Relaxed structures: Mg4ScRh5

Films of Mg4ScRh5 with (110) faces were cut to different thicknesses. Each has the bulk's composition, and bare surfaces. The in-plane lattice was held at the bulk's, and all atoms relaxed.

Mg4ScRh5 (P4/mmm), relaxed in PBEsol:
{"group": "P4/mmm", "cell": {"a": 3.114, "c": 15.406}, "sites": [["Mg", "2g", 0, 0, 0.2049], ["Mg", "2g", 0, 0, 0.401], ["Rh", "1d", 0.5, 0.5, 0.5], ["Rh", "2h", 0.5, 0.5, 0.1013], ["Rh", "2h", 0.5, 0.5, 0.3013], ["Sc", "1a", 0, 0, 0]]}

The (110) surface of Mg4ScRh5 (P4/mmm), 4.4 Å film, relaxed in r2SCAN:
20
Lattice="15.467 0 0 0 4.4207 0 0 0 15.2024" pbc="T T F"
Mg 6.212 2.21 6.072
Mg 9.255 2.21 6.072
Mg 3.113 2.21 6.298
Mg 12.354 2.21 6.298
Sc 0 2.21 6.351
Rh 1.507 0 6.71
Rh 13.96 0 6.71
Rh 4.8 0 6.926
Rh 10.667 0 6.926
Rh 7.734 0 6.952
Rh 4.8 2.21 8.277
Rh 7.734 2.21 8.25
Rh 10.667 2.21 8.277
Rh 1.507 2.21 8.492
Rh 13.96 2.21 8.492
Sc 0 0 8.851
Mg 3.113 0 8.904
Mg 12.354 0 8.904
Mg 6.212 0 9.131
Mg 9.255 0 9.131

The (110) surface of Mg4ScRh5 (P4/mmm), 4.4 Å film, relaxed in PBEsol:
20
Lattice="15.4063 0 0 0 4.4043 0 0 0 15.2024" pbc="T T F"
Mg 6.207 2.202 6.005
Mg 9.2 2.202 6.005
Sc 0 2.202 6.328
Mg 3.117 2.202 6.31
Mg 12.289 2.202 6.31
Rh 1.477 0 6.736
Rh 13.929 0 6.736
Rh 4.864 0 6.95
Rh 7.703 0 6.967
Rh 10.542 0 6.95
Rh 7.703 2.202 8.235
Rh 4.864 2.202 8.252
Rh 10.542 2.202 8.252
Rh 1.477 2.202 8.467
Rh 13.929 2.202 8.467
Sc 0 0 8.875
Mg 3.117 0 8.892
Mg 12.289 0 8.892
Mg 6.207 0 9.197
Mg 9.2 0 9.197

The (110) surface of Mg4ScRh5 (P4/mmm), 6.6 Å film, relaxed in r2SCAN:
30
Lattice="15.467 0 0 0 4.4207 0 0 0 17.4047" pbc="T T F"
Sc 0 2.21 6.411
Mg 3.16 2.21 6.451
Mg 6.199 2.21 6.485
Mg 9.268 2.21 6.485
Mg 12.307 2.21 6.451
Rh 1.555 0 6.584
Rh 4.665 0 6.617
Rh 7.734 0 6.612
Rh 10.802 0 6.617
Rh 13.912 0 6.584
Sc 0 0 8.702
Mg 3.134 0 8.702
Mg 6.198 0 8.702
Mg 9.269 0 8.702
Mg 12.333 0 8.702
Rh 1.528 2.21 8.702
Rh 4.633 2.21 8.702
Rh 7.734 2.21 8.702
Rh 10.834 2.21 8.702
Rh 13.939 2.21 8.702
Rh 1.555 0 10.82
Rh 4.665 0 10.788
Rh 7.734 0 10.793
Rh 10.802 0 10.788
Rh 13.912 0 10.82
Mg 6.199 2.21 10.92
Mg 9.268 2.21 10.92
Sc 0 2.21 10.994
Mg 3.16 2.21 10.954
Mg 12.307 2.21 10.954

The (110) surface of Mg4ScRh5 (P4/mmm), 6.6 Å film, relaxed in PBEsol:
30
Lattice="15.4063 0 0 0 4.4043 0 0 0 17.4047" pbc="T T F"
Sc 0 2.202 6.431
Mg 3.141 2.202 6.433
Mg 12.265 2.202 6.433
Mg 6.172 2.202 6.471
Mg 9.235 2.202 6.471
Rh 1.537 0 6.601
Rh 4.643 0 6.63
Rh 7.703 0 6.628
Rh 10.763 0 6.63
Rh 13.87 0 6.601
Sc 0 0 8.702
Mg 3.112 0 8.702
Mg 6.17 0 8.702
Mg 9.237 0 8.702
Mg 12.294 0 8.702
Rh 1.518 2.202 8.702
Rh 4.606 2.202 8.702
Rh 7.703 2.202 8.702
Rh 10.8 2.202 8.702
Rh 13.889 2.202 8.702
Rh 1.537 0 10.803
Rh 4.643 0 10.775
Rh 7.703 0 10.777
Rh 10.763 0 10.775
Rh 13.87 0 10.803
Mg 6.172 2.202 10.934
Mg 9.235 2.202 10.934
Sc 0 2.202 10.974
Mg 3.141 2.202 10.972
Mg 12.265 2.202 10.972

The (110) surface of Mg4ScRh5 (P4/mmm), 8.8 Å film, relaxed in r2SCAN:
40
Lattice="15.467 0 0 0 4.4207 0 0 0 19.6071" pbc="T T F"
Sc 0 2.21 6.374
Mg 3.17 2.21 6.42
Mg 12.297 2.21 6.42
Mg 6.211 2.21 6.463
Mg 9.256 2.21 6.463
Rh 1.562 0 6.589
Rh 4.686 0 6.647
Rh 10.781 0 6.647
Rh 13.905 0 6.589
Rh 7.734 0 6.65
Rh 1.545 2.21 8.638
Rh 13.922 2.21 8.638
Sc 0 0 8.685
Mg 3.141 0 8.748
Mg 12.326 0 8.748
Rh 4.635 2.21 8.667
Rh 7.734 2.21 8.677
Rh 10.832 2.21 8.667
Mg 6.195 0 8.771
Mg 9.272 0 8.771
Mg 6.195 2.21 10.836
Mg 9.272 2.21 10.836
Rh 4.635 0 10.94
Rh 7.734 0 10.93
Rh 10.832 0 10.94
Sc 0 2.21 10.922
Mg 3.141 2.21 10.859
Mg 12.326 2.21 10.859
Rh 1.545 0 10.969
Rh 13.922 0 10.969
Rh 1.562 2.21 13.018
Rh 4.686 2.21 12.961
Rh 7.734 2.21 12.957
Rh 10.781 2.21 12.961
Rh 13.905 2.21 13.018
Mg 6.211 0 13.144
Mg 9.256 0 13.144
Sc 0 0 13.233
Mg 3.17 0 13.187
Mg 12.297 0 13.187

The (110) surface of Mg4ScRh5 (P4/mmm), 8.8 Å film, relaxed in PBEsol:
40
Lattice="15.4063 0 0 0 4.4043 0 0 0 19.6071" pbc="T T F"
Sc 0 2.202 6.392
Mg 3.147 2.202 6.385
Mg 6.183 2.202 6.414
Mg 9.223 2.202 6.414
Mg 12.259 2.202 6.385
Rh 1.545 0 6.622
Rh 13.861 0 6.622
Rh 4.668 0 6.69
Rh 7.703 0 6.695
Rh 10.738 0 6.69
Rh 1.532 2.202 8.626
Rh 4.613 2.202 8.63
Rh 7.703 2.202 8.634
Rh 10.794 2.202 8.63
Rh 13.874 2.202 8.626
Sc 0 0 8.703
Mg 3.12 0 8.774
Mg 6.169 0 8.808
Mg 9.238 0 8.808
Mg 12.286 0 8.774
Mg 3.12 2.202 10.833
Mg 6.169 2.202 10.799
Mg 9.238 2.202 10.799
Mg 12.286 2.202 10.833
Sc 0 2.202 10.905
Rh 1.532 0 10.981
Rh 4.613 0 10.978
Rh 7.703 0 10.973
Rh 10.794 0 10.978
Rh 13.874 0 10.981
Rh 4.668 2.202 12.917
Rh 7.703 2.202 12.913
Rh 10.738 2.202 12.917
Rh 1.545 2.202 12.985
Rh 13.861 2.202 12.985
Sc 0 0 13.215
Mg 3.147 0 13.222
Mg 6.183 0 13.193
Mg 9.223 0 13.193
Mg 12.259 0 13.222
